Relaxed structures: Na2Mn2AsSb

In Na2Mn2AsSb, every Sb atom was replaced by P or Bi. Each began in the structure of Na2Mn2AsSb, and the atoms and the lattice relaxed within its symmetry.

Na2Mn2AsSb (P4mm), spin-polarized, not the ground state, relaxed in PBEsol (Quantum ESPRESSO):
{"group": "P4mm", "cell": {"a": 3.919, "c": 7.583}, "sites": [["As", "1b", 0.5, 0.5, 0.7981], ["Mn", "2c", 0, 0.5, 0.9832], ["Na", "1a", 0, 0, 0.6546], ["Na", "1b", 0.5, 0.5, 0.3728], ["Sb", "1a", 0, 0, 0.2082]]}
